Relaxed structures: Fe2B

In Fe2B, a fraction x of the Fe atoms was replaced by Co. Every composition used one cell of 6 atoms with 4 of these sites, and the atoms and the lattice relaxed.

Fe2B (I4/mcm), spin-polarized, relaxed in r2SCAN (VASP):
{"group": "I4/mcm", "cell": {"a": 5.092, "c": 4.235}, "sites": [["B", "4a", 0, 0, 0.25], ["Fe", "8h", 0.1673, 0.3327, 0.5]]}

Fe3CoB2 (Fmm2), spin-polarized, relaxed in r2SCAN (VASP):
{"group": "Fmm2", "cell": {"a": 4.192, "b": 7.175, "c": 7.181}, "sites": [["B", "8b", 0.25, 0.25, 0.2517], ["Co", "4a", 0, 0, 0.3307], ["Fe", "4a", 0, 0, 0.6633], ["Fe", "8c", 0, 0.1659, 0.0014]]}

FeCoB (Ima2), spin-polarized, relaxed in r2SCAN (VASP):
{"group": "Ima2", "cell": {"a": 4.169, "b": 5.049, "c": 5.047}, "sites": [["B", "4a", 0, 0, 0.2461], ["Co", "4b", 0.25, 0.6693, 0.4181], ["Fe", "4b", 0.25, 0.1608, 0.5858]]}

Co2B (I4/mcm), spin-polarized, relaxed in r2SCAN (VASP):
{"group": "I4/mcm", "cell": {"a": 4.921, "c": 4.26}, "sites": [["B", "4a", 0, 0, 0.25], ["Co", "8h", 0.1689, 0.3311, 0.5]]}
